Orthorhombic Sr2Pb2SiGe from first principles

This crystal was built from SrMgSi (Pnma) by replacing Mg by Pb, then replacing 50% of the Si by Ge in an ordered pattern.

We optimised the atoms and lattice with plane-wave r2SCAN in VASP, keeping the symmetry. We then ran the hybrid HSE06 (VASP) on the result. For comparison we relaxed it with PBEsol (VASP) and the machine-learned potential MACE-MPA-0.

Computing times, on virtual CPUs of a shared Intel Xeon server
Method | k-points | One run
r2SCAN (VASP) | 4×7×3 | not given
r2SCAN (GPAW) | 4×7×3 | 6.2 min on 8 CPUs
PBEsol (VASP) | 4×7×3 | not given
HSE06 (VASP) | 4×8×4 | not given
MACE-MPA-0 | n/a | under 1 s on 1 CPU
One run is the wall time to compute the 12-atom cell from scratch, at fixed geometry with those k-points, plus any analysis of its bands, orbitals and charges, which differs between methods. HSE06 (VASP) takes its exact exchange from every second k-point along each axis.

HSE06 tends to make a metal's bands too wide and its moments too large, so a GGA is often nearer to measurement. The density of states is a broadened average over interpolated bands, and can be 20% or more from the value at the Fermi level itself. The k-mesh alone can make changes of about 3% in the density of states, so its trend here is hardly resolved.

data_Sr2Pb2SiGe
_symmetry_space_group_name_H-M 'Pmn21'
_symmetry_Int_Tables_number 31
_cell_length_a 4.603
_cell_length_b 7.682
_cell_length_c 9.918
_cell_angle_alpha 90
_cell_angle_beta 90
_cell_angle_gamma 90
loop_
_atom_site_label
_atom_site_fract_x
_atom_site_fract_y
_atom_site_fract_z
Pb1 0 0.9102 0.4309
Pb2 0 0.4155 0.0655
Ge1 0 0.0289 0.1136
Si1 0 0.5318 0.3913
Sr1 0 0.7625 0.8152
Sr2 0 0.2656 0.6836

Method | Formation energy (eV/atom) | Volume per atom (Å³) | Bulk modulus (GPa) | Density of states within 0.4 eV of E_F (states/eV per atom)
r2SCAN | −0.347 | 29.23 | n/a | 0.50
HSE06 | n/a | n/a | n/a | 0.39
PBEsol | −0.323 | 28.12 | n/a | 0.55
MACE-MPA-0 | −0.290 | 29.29 | 38 | n/a

It has no band gap in r2SCAN. It has none in HSE06 either. r2SCAN-L in the program VASP has no result, as it failed a test of convergence.

At 0 K, MACE-MPA-0 finds no imaginary vibration in a supercell of 48 atoms.